Monoclinic La2NiRuO6 from first principles

The starting structure is Materials Project mp-19176.

Method
VASP relaxed the atoms and the lattice in PBE+U, with PBE PAW potentials (O, Ni_pv, Ru_pv, La), a 520 eV cutoff, Gaussian smearing of 0.05 eV, U = 6.2 eV on Ni d and 5×4×3 k-points along the computed cell's own vectors. r2SCAN was run once at that geometry, with no U, from the same starting spins. The spins are collinear and spin–orbit coupling is left out, so no moment has an orbital part. An atom's moment is the part within a sphere round it, so the atoms' moments needn't add up to the cell's. In a test, such moments on V to Ni lay typically 0.2 to 0.4 μB from measured ordered moments. In a test, a search of spin orders like the one below ended with antiparallel spins for three in four known antiferromagnets, and with parallel ones for seven in eight ferromagnets.

Computing times, on virtual CPUs of a shared Intel Xeon server
Method | k-points | Work | Runs | Total CPU time
PBE+U (VASP) | 5×4×3 | 1 cell of 20 atoms, relaxed | 10 | 8.3 h
r2SCAN (VASP) | 5×4×3 | 1 cell of 20 atoms, fixed geometry | 1 | 1.8 h
A total includes any relaxation, mostly from another method's geometry, and further runs for band edges, spin states, other properties or references, whose cells and meshes can differ.

In a metal, r2SCAN tends to overstate moments. The PBE+U formation energy is against the pure elements, each relaxed by the same method but with no U on Ni. It includes the fitted corrections of Wang et al. (2021) that the Materials Project uses: −0.687 eV for each O and −2.541 eV for each Ni. In a test on known compounds, such values lay typically 0.05 eV per atom from measured enthalpies, and over 0.18 in one case of ten. It doesn't show whether the crystal is stable against other compounds.

Structure
The crystal is monoclinic (P21/c). Its 20-atom cell in POSCAR format:
La2NiRuO6
1.0
5.5867 0 -0.0114
0 5.6872 0
-5.5591 0 7.9222
O Ni Ru La
12 2 2 4
Direct
0.3359 0.5168 0.2464
0.6641 0.0168 0.2536
0.6641 0.4832 0.7536
0.3359 0.9832 0.7464
0.8512 0.21 0.05
0.1488 0.71 0.45
0.1488 0.79 0.95
0.8512 0.29 0.55
0.7503 0.8022 0.5444
0.2497 0.3022 0.9556
0.2497 0.1978 0.4556
0.7503 0.6978 0.0444
0.5 0.5 0.5
0.5 0 0
0 0.5 0
0 0 0.5
0.238 0.9432 0.2494
0.762 0.4432 0.2506
0.762 0.0568 0.7506
0.238 0.5568 0.7494

Spin moments in μB, in the same order of atoms:
PBE+U: −0.05 −0.05 −0.05 −0.05 −0.04 −0.04 −0.04 −0.04 −0.05 −0.05 −0.05 −0.05 1.76 1.76 −1.32 −1.32 −0.01 −0.01 −0.01 −0.01
r2SCAN: −0.02 −0.02 −0.02 −0.02 −0.01 −0.01 −0.01 −0.01 −0.03 −0.03 −0.03 −0.03 1.60 1.60 −1.40 −1.40 −0.01 −0.01 −0.01 −0.01

Results
Property | Method and value
Net spin moment of the 20-atom cell | PBE+U gives 0.00 μB, r2SCAN gives 0.00 μB
Formation energy | PBE+U gives −2.662 eV/atom
Volume | PBE+U gives 12.57 Å³ per atom

In PBE+U the state given has antiparallel spins that cancel, and no gap or one of under 0.1 eV. Its spins started with sizes of 3 μB on Ni and 2 μB on Ru. The crystal was first relaxed from a start with parallel spins, and two other patterns of signs were then tried at that geometry. The lower lay 15 meV per atom of Ni or Ru below the first state, so it was relaxed in its turn and is the one given. The first had parallel spins, with a net moment of 8.00 μB for this cell. An order that wasn't tried may lie lower. The relaxation kept the symmetry of the atoms and their starting spins. Any distortions of under 0.02 Å were then averaged out.